Relaxed structures: PtSn4

In PtSn4, every Sn atom was replaced by Si or Cd. Each began in the structure of PtSn4, and the atoms and the lattice relaxed within its symmetry.

PtSn4 (Ccce), relaxed in PBEsol (GPAW):
{"group": "Ccce", "origin": 2, "cell": {"a": 6.416, "b": 11.34, "c": 6.41}, "sites": [["Pt", "4a", 0, 0.25, 0.25], ["Sn", "16i", 0.1649, 0.1238, 0.584]]}

PtSn4 (Ccce), relaxed in MS-B86bl (VASP):
{"group": "Ccce", "origin": 2, "cell": {"a": 6.437, "b": 11.404, "c": 6.466}, "sites": [["Pt", "4a", 0, 0.25, 0.25], ["Sn", "16i", 0.1659, 0.1251, 0.5835]]}

PtSi4 (Ccce), relaxed in MS-B86bl (VASP):
{"group": "Ccce", "origin": 2, "cell": {"a": 5.553, "b": 9.779, "c": 5.561}, "sites": [["Pt", "4a", 0, 0.25, 0.25], ["Si", "16i", 0.1585, 0.1131, 0.595]]}

PtCd4 (Ccce), relaxed in PBEsol (GPAW) (doubtful):
{"group": "Ccce", "origin": 2, "cell": {"a": 6.108, "b": 12.243, "c": 6.128}, "sites": [["Cd", "16i", 0.2422, 0.1157, 0.5067], ["Pt", "4a", 0, 0.25, 0.25]]}

PtCd4 (Ccce), held on the lattice of PtSn4, relaxed in PBEsol (GPAW) (doubtful):
{"group": "Ccce", "origin": 2, "cell": {"a": 6.417, "b": 11.34, "c": 6.409}, "sites": [["Cd", "16i", 0.1982, 0.1201, 0.5451], ["Pt", "4a", 0, 0.25, 0.25]]}

PtCd4 (Ccce), held on the lattice of PtSn4, relaxed in r2SCAN (VASP):
{"group": "Ccce", "origin": 2, "cell": {"a": 6.464, "b": 11.466, "c": 6.461}, "sites": [["Cd", "16i", 0.2185, 0.1197, 0.5269], ["Pt", "4a", 0, 0.25, 0.25]]}

PtCd4 (Ccce), held on the lattice of PtSn4, relaxed in MS-B86bl (VASP):
{"group": "Ccce", "origin": 2, "cell": {"a": 6.437, "b": 11.404, "c": 6.466}, "sites": [["Cd", "16i", 0.1948, 0.1206, 0.5477], ["Pt", "4a", 0, 0.25, 0.25]]}
